Computed properties of C18H8N4Te2 (C2/m)

This crystal was built from C18H8N4O2 (C2/m) by replacing O by Te.

Method
Our DFT code relaxed the cell in r2SCAN+D3(BJ), with our DFT code's soft PAW datasets, plane waves to 500 eV, Gaussian smearing of 0.1 eV. That geometry also served for the hybrid HSE06+D3(BJ) (our DFT code).

Computing times, on virtual CPUs of a shared AMD EPYC server
Method | k-points | One run
r2SCAN+D3(BJ) (our DFT code) | 4×4×9 | 3.4 min on 2 CPUs
r2SCAN+D3(BJ) (VASP) | 4×4×9 | not given
r2SCAN+D3(BJ)-ATM (our DFT code) | 4×4×9 | 3.1 min on 1 CPU
HSE06+D3(BJ) (our DFT code) | 4×4×9 | 4.8 min on 8 CPUs
One run is the wall time to compute the 32-atom cell from scratch, at fixed geometry with those k-points, plus any analysis of its bands, orbitals and charges, which differs between methods.

An atom moved by 1.3 Å as the cell relaxed, so its bonds may not be those that it was built with. The cell's proportions changed by 32% as it relaxed. The formation energy's elemental references include diamond-cubic C. HSE06+D3(BJ) tends to make a metal's bands too wide and its moments too large, so a GGA is often nearer to measurement. The density of states is a broadened average over interpolated bands, and can be 20% or more from the value at the Fermi level itself.

Properties
Property | r2SCAN+D3(BJ) | HSE06+D3(BJ)
Formation energy (eV/atom) | 0.136 | n/a
Volume per atom (Å³) | 10.86 | n/a
Density of states within 0.4 eV of E_F (states/eV per atom) | 0.12 | 0.06

It has no band gap in r2SCAN+D3(BJ), and the states at the Fermi level are mainly C p and Te p. It has none in HSE06+D3(BJ) either.

Stability
In r2SCAN+D3(BJ) it is unstable against its elements.

Structure
Monoclinic, C2/m (No. 12), with a = 10.995 Å, b = 18.945 Å, c = 3.357 Å, β = 96.4°
H 8j (0.2811, 0.1322, 0.228), 8j (0.1055, 0.1366, 0.680)
C 4i (0.3711, 0, 0.371), 8j (0.4347, 0.0651, 0.429), 8j (0.3765, 0.1303, 0.349), 8j (0.0626, 0.3059, 0.584), 8j (0.0610, 0.1866, 0.598)
N 8j (0.3772, 0.2557, 0.316)
Te 4i (0.1781, 0, 0.242)